Relaxed structures: Ni2Cu5

Films of Ni2Cu5 with (11-20) faces were cut to different thicknesses. Each has the bulk's composition, and bare surfaces. Indices refer to the conventional cell of the ordered crystal (R-3m). On the cubic axes of the simpler crystal in which Ni and Cu aren't told apart, (11-20) is of the type {110}. The in-plane lattice was held at the bulk's, and all atoms relaxed.

The (11-20) surface of Ni2Cu5 (R-3m), 3.8 Å film, spin-polarized, relaxed in PBE:
21
Lattice="14.6301 0 0 -0.4394 4.3696 0 0 0 15.5355" pbc="T T F"
Cu 10.463 0.263 6.543
Cu 8.208 1.537 6.541
Cu -0.22 2.185 6.545
Cu 5.983 2.833 6.541
Cu 3.727 4.106 6.543
Ni 1.986 0.972 6.635
Ni 12.205 3.398 6.635
Cu 0 0 7.768
Cu 6.192 0.642 7.768
Ni 12.431 1.22 7.768
Cu 3.975 1.94 7.768
Cu 10.216 2.429 7.768
Ni 1.76 3.15 7.768
Cu 7.999 3.728 7.768
Ni 1.986 0.972 8.901
Ni 12.205 3.398 8.901
Cu 10.463 0.263 8.993
Cu 8.208 1.537 8.995
Cu -0.22 2.185 8.991
Cu 5.983 2.833 8.995
Cu 3.727 4.106 8.993

The (11-20) surface of Ni2Cu5 (R-3m), 5.1 Å film, spin-polarized, relaxed in PBE:
28
Lattice="14.6301 0 0 -0.4394 4.3696 0 0 0 16.8033" pbc="T T F"
Cu 10.465 0.277 6.559
Cu 8.213 1.546 6.552
Cu -0.22 2.185 6.564
Cu 5.977 2.824 6.552
Cu 3.725 4.092 6.559
Ni 1.981 0.96 6.675
Ni 12.209 3.409 6.675
Cu 0 0 7.722
Cu 6.196 0.638 7.699
Ni 12.425 1.227 7.738
Cu 3.97 1.923 7.708
Cu 10.22 2.447 7.708
Ni 1.765 3.142 7.738
Cu 7.995 3.731 7.699
Cu 10.44 0.262 9.095
Ni 1.985 0.957 9.066
Cu 8.215 1.547 9.105
Cu -0.22 2.185 9.081
Cu 5.976 2.823 9.105
Ni 12.206 3.412 9.066
Cu 3.751 4.108 9.095
Ni 12.429 1.224 10.128
Ni 1.761 3.145 10.128
Cu 0 0 10.24
Cu 3.945 1.908 10.244
Cu 10.246 2.462 10.244
Cu 6.197 0.639 10.251
Cu 7.994 3.731 10.251

The (11-20) surface of Ni2Cu5 (R-3m), 6.3 Å film, spin-polarized, relaxed in PBE:
35
Lattice="14.6301 0 0 -0.4394 4.3696 0 0 0 18.071" pbc="T T F"
Cu 10.479 0.282 6.543
Cu 8.212 1.542 6.537
Cu -0.22 2.185 6.55
Cu 5.979 2.828 6.537
Cu 3.711 4.088 6.543
Ni 1.98 0.962 6.682
Ni 12.211 3.407 6.682
Cu 0 0 7.733
Cu 6.189 0.637 7.71
Cu 3.97 1.923 7.718
Cu 10.221 2.446 7.718
Cu 8.002 3.733 7.71
Ni 12.434 1.229 7.755
Ni 1.757 3.14 7.755
Cu 10.455 0.268 9.036
Ni 1.99 0.964 9.036
Cu 8.21 1.54 9.036
Cu -0.22 2.185 9.036
Cu 5.981 2.829 9.036
Ni 12.201 3.405 9.036
Cu 3.736 4.101 9.036
Cu 0 0 10.338
Ni 12.434 1.229 10.316
Ni 1.757 3.14 10.316
Cu 6.189 0.637 10.361
Cu 3.97 1.923 10.353
Cu 10.221 2.446 10.353
Cu 8.002 3.733 10.361
Ni 1.98 0.962 11.389
Ni 12.211 3.407 11.389
Cu 10.479 0.282 11.528
Cu 8.212 1.542 11.534
Cu -0.22 2.185 11.521
Cu 5.979 2.828 11.534
Cu 3.711 4.088 11.528
